Relaxed structures: Pd5Al6

One point defect at a time was put into Pd5Al6: Pd-on-Al antisite (13-fold site); Pd vacancy (site 1 of 3). The perfect cell has 33 atoms. Its lattice was held, and the atoms relaxed.

Pd5Al6 (C2/m), relaxed in PBEsol:
{"group": "C2/m", "cell": {"a": 7.429, "b": 12.608, "c": 4.233, "beta": 124.73}, "sites": [["Al", "4i", 0.233, 0.5, 0.233], ["Al", "8j", 0.2406, 0.3406, 0.7404], ["Pd", "2a", 0, 0, 0], ["Pd", "4g", 0, 0.3289, 0], ["Pd", "4h", 0, 0.1677, 0.5]]}

Pd5Al6 (C2/m), relaxed in r2SCAN+D3(BJ)-ATM:
{"group": "C2/m", "cell": {"a": 7.423, "b": 12.618, "c": 4.232, "beta": 124.76}, "sites": [["Al", "4i", 0.2335, 0.5, 0.2334], ["Al", "8j", 0.2409, 0.3405, 0.7408], ["Pd", "2a", 0, 0, 0], ["Pd", "4g", 0, 0.3298, 0], ["Pd", "4h", 0, 0.168, 0.5]]}

A neutral Pd-on-Al antisite (13-fold site) in Pd5Al6 (C2/m), 33-atom cell, relaxed in r2SCAN:
33
Lattice="-2.1225 -3.0603 6.3293 2.1225 3.0603 6.3293 -8.49 6.1207 0" pbc="T T T"
Al -4.282 4.55 2.024
Pd -6.318 6.076 2.107
Pd -6.363 3.036 2.177
Pd -2.265 3.148 2.213
Pd -0.019 0.01 4.17
Pd -8.452 3.076 4.216
Al -6.401 7.607 4.183
Al -2.122 -1.475 4.304
Al -2.107 1.493 4.262
Pd -4.272 3.043 4.273
Pd -0.027 3.116 4.304
Al -6.377 4.666 4.31
Al -2.124 4.659 4.368
Pd -6.322 9.027 6.213
Al -4.27 1.425 6.338
Al 0.014 1.437 6.315
Pd -6.395 3.085 6.315
Al -4.245 4.682 6.344
Al -4.235 7.511 6.316
Al -4.14 -1.442 6.418
Pd -2.139 3.028 6.361
Al -8.582 4.71 6.369
Pd -2.12 -1.318 8.142
Al -2.117 1.335 8.335
Pd -4.226 3.049 8.449
Al -6.349 4.637 8.356
Al -2.127 4.631 8.371
Al -6.327 7.663 8.35
Pd -0.072 3.015 8.459
Pd -8.332 6.205 8.494
Pd -2.125 3.039 10.536
Pd -6.358 3.051 10.501
Al -4.245 4.519 10.642

A neutral Pd-on-Al antisite (13-fold site) in Pd5Al6 (C2/m), 33-atom cell, relaxed in PBEsol:
33
Lattice="-2.1164 -3.0528 6.304 2.1164 3.0528 6.304 -8.4657 6.1056 0" pbc="T T T"
Al -4.268 4.531 2.011
Pd -6.3 6.053 2.091
Pd -6.346 3.029 2.183
Pd -2.251 3.143 2.222
Pd -0.02 0.003 4.143
Al -2.094 1.487 4.241
Pd -8.429 3.066 4.207
Al -6.394 7.588 4.155
Al -2.117 -1.465 4.293
Pd -4.258 3.034 4.261
Pd -0.029 3.116 4.292
Al -6.361 4.661 4.305
Al -2.118 4.658 4.362
Pd -6.306 9.006 6.187
Al -4.256 1.415 6.311
Al 0.016 1.426 6.285
Pd -2.132 3.02 6.336
Pd -6.377 3.076 6.29
Al -4.232 4.675 6.318
Al -4.226 7.485 6.287
Al -4.11 -1.429 6.402
Al -8.574 4.703 6.354
Pd -2.11 -1.323 8.123
Al -2.11 1.317 8.289
Al -6.333 4.634 8.314
Al -2.119 4.624 8.331
Al -6.308 7.648 8.315
Pd -4.215 3.041 8.408
Pd -0.069 3.005 8.417
Pd -8.31 6.196 8.474
Pd -6.344 3.045 10.443
Pd -2.118 3.031 10.477
Al -4.233 4.504 10.602

A neutral Pd-on-Al antisite (13-fold site) in Pd5Al6 (C2/m), 33-atom cell, relaxed in r2SCAN+D3(BJ)-ATM:
33
Lattice="-2.1159 -3.0491 6.309 2.1159 3.0491 6.309 -8.4638 6.0982 0" pbc="T T T"
Al -4.269 4.53 2.013
Pd -6.299 6.056 2.098
Pd -6.343 3.026 2.174
Pd -2.258 3.134 2.211
Pd -0.019 0.014 4.149
Pd -8.425 3.066 4.206
Al -6.378 7.574 4.175
Al -2.115 -1.467 4.296
Al -2.103 1.484 4.255
Pd -4.26 3.034 4.261
Pd -0.026 3.099 4.288
Al -6.358 4.654 4.301
Al -2.117 4.644 4.358
Pd -6.303 8.992 6.194
Al -4.258 1.415 6.318
Al 0.014 1.427 6.296
Pd -2.132 3.017 6.341
Pd -6.374 3.075 6.295
Al -8.552 4.696 6.346
Al -4.231 4.668 6.325
Al -4.221 7.481 6.296
Al -4.132 -1.435 6.395
Pd -2.113 -1.309 8.106
Al -2.11 1.33 8.305
Al -6.33 4.624 8.325
Al -2.122 4.616 8.341
Al -6.307 7.631 8.32
Pd -4.214 3.036 8.42
Pd -0.07 3.007 8.43
Pd -8.308 6.181 8.473
Pd -6.338 3.038 10.464
Pd -2.119 3.027 10.498
Al -4.232 4.499 10.612

A neutral Pd vacancy (site 1 of 3) in Pd5Al6 (C2/m), 33-atom cell, relaxed in r2SCAN:
{"group": "C2/m", "cell": {"a": 7.449, "b": 12.659, "c": 10.466, "beta": 91.05}, "sites": [["Al", "4i", 0.0055, 0, 0.7481], ["Al", "4i", 0.162, 0.5, 0.922], ["Al", "4i", 0.1801, 0.5, 0.4126], ["Al", "8j", 0.0085, 0.3397, 0.2469], ["Al", "8j", 0.1621, 0.1605, 0.4203], ["Al", "8j", 0.1639, 0.154, 0.9176], ["Pd", "4g", 0, 0.3308, 0], ["Pd", "4h", 0, 0.333, 0.5], ["Pd", "4i", 0.1646, 0.5, 0.6683], ["Pd", "8j", 0.164, 0.1695, 0.669], ["Pd", "8j", 0.1706, 0.1686, 0.1652]]}

A neutral Pd vacancy (site 1 of 3) in Pd5Al6 (C2/m), 33-atom cell, relaxed in PBEsol:
{"group": "C2/m", "cell": {"a": 7.429, "b": 12.608, "c": 10.438, "beta": 91.07}, "sites": [["Al", "4i", 0.0049, 0, 0.7484], ["Al", "4i", 0.1615, 0.5, 0.9224], ["Al", "4i", 0.1814, 0.5, 0.4121], ["Al", "8j", 0.0099, 0.3402, 0.2465], ["Al", "8j", 0.1619, 0.1602, 0.4206], ["Al", "8j", 0.1635, 0.1526, 0.9177], ["Pd", "4g", 0, 0.3295, 0], ["Pd", "4h", 0, 0.3335, 0.5], ["Pd", "4i", 0.1642, 0.5, 0.6682], ["Pd", "8j", 0.1631, 0.1704, 0.6691], ["Pd", "8j", 0.1718, 0.1688, 0.1655]]}

A neutral Pd vacancy (site 1 of 3) in Pd5Al6 (C2/m), 33-atom cell, relaxed in r2SCAN+D3(BJ)-ATM:
{"group": "C2/m", "cell": {"a": 7.423, "b": 12.618, "c": 10.432, "beta": 91.01}, "sites": [["Al", "4i", 0.0053, 0, 0.7486], ["Al", "4i", 0.1622, 0.5, 0.9225], ["Al", "4i", 0.1807, 0.5, 0.4124], ["Al", "8j", 0.0092, 0.34, 0.2467], ["Al", "8j", 0.1619, 0.1603, 0.4204], ["Al", "8j", 0.1636, 0.1528, 0.9176], ["Pd", "4g", 0, 0.3304, 0], ["Pd", "4h", 0, 0.3332, 0.5], ["Pd", "4i", 0.1644, 0.5, 0.6682], ["Pd", "8j", 0.1636, 0.1697, 0.6689], ["Pd", "8j", 0.1713, 0.1687, 0.1652]]}
